Crystal record: Pb4ZnCdSn2Te8 (I4/mmm)

This crystal was derived from Pb2CdSnTe4 (P4mm; itself made from PbTe by substitution) by rearranging the Cd and Pb atoms into a pattern of space group P4mm, then replacing 50% of the Cd by Zn in an ordered pattern.

Structure relaxed by r2SCAN in the program VASP. Relaxed separately: PBEsol (VASP) and the machine-learned potential PET-OMat-S.

Computing times, on virtual CPUs of a shared Intel Xeon server
Method | k-points | One run
r2SCAN (VASP) | 5×5×5 | not given
r2SCAN (GPAW) | 5×5×5 | 72 min on 8 CPUs
PBEsol (VASP) | 5×5×5 | not given
rMS-RPBEl (VASP) | 5×5×5 | not given
HSE06 (VASP) | 6×6×6 | not given
PET-OMat-S | n/a | under 1 s on 1 CPU
One run is the wall time to compute the 16-atom cell from scratch, at fixed geometry with those k-points, plus any analysis of its bands, orbitals and charges, which differs between methods. HSE06 (VASP) takes its exact exchange from every second k-point along each axis.

A machine-learned potential finds that this structure, once disturbed, distorts and gains at least 33 meV per atom. The density of states is a broadened average over interpolated bands, and can be 20% or more from the value at the Fermi level itself.

The crystal is tetragonal (I4/mmm). Its primitive cell in POSCAR format:
Pb4ZnCdSn2Te8
1.0
4.5248 4.5248 0
4.5248 -4.5248 0
-4.5248 0 -12.7023
Pb Sn Te Zn Cd
4 2 8 1 1
Direct
0.8721 0.8721 0.7442
0.3721 0.3721 0.7442
0.6279 0.6279 0.2558
0.1279 0.1279 0.2558
0.5042 0.0042 0.0084
0.9958 0.4958 0.9916
0.5 0.5 0
0 0 0
0.1422 0.6422 0.2844
0.6256 0.1256 0.2511
0.75 0.75 0.5
0.25 0.25 0.5
0.3578 0.8578 0.7156
0.8744 0.3744 0.7489
0.25 0.75 0.5
0.75 0.25 0.5

At 0 K, PET-OMat-S finds it unstable, with imaginary vibration at the zone centre (down to 97i cm⁻¹).

Formation energy (eV/atom): r2SCAN gives −0.356, PBEsol gives −0.266, PET-OMat-S gives −0.304
Volume per atom (Å³): r2SCAN gives 32.51, PBEsol gives 30.90, PET-OMat-S gives 33.19
Bulk modulus (GPa): PET-OMat-S gives 32
Density of states within 0.4 eV of E_F (states/eV per atom): r2SCAN gives 0.16, PBEsol gives 0.22

It has no band gap in r2SCAN. It has none in HSE06 either. With 6×6×6 k-points in place of 5×5×5, r2SCAN gives a density of states within 0.4 eV of E_F of 0.23 states/eV per atom.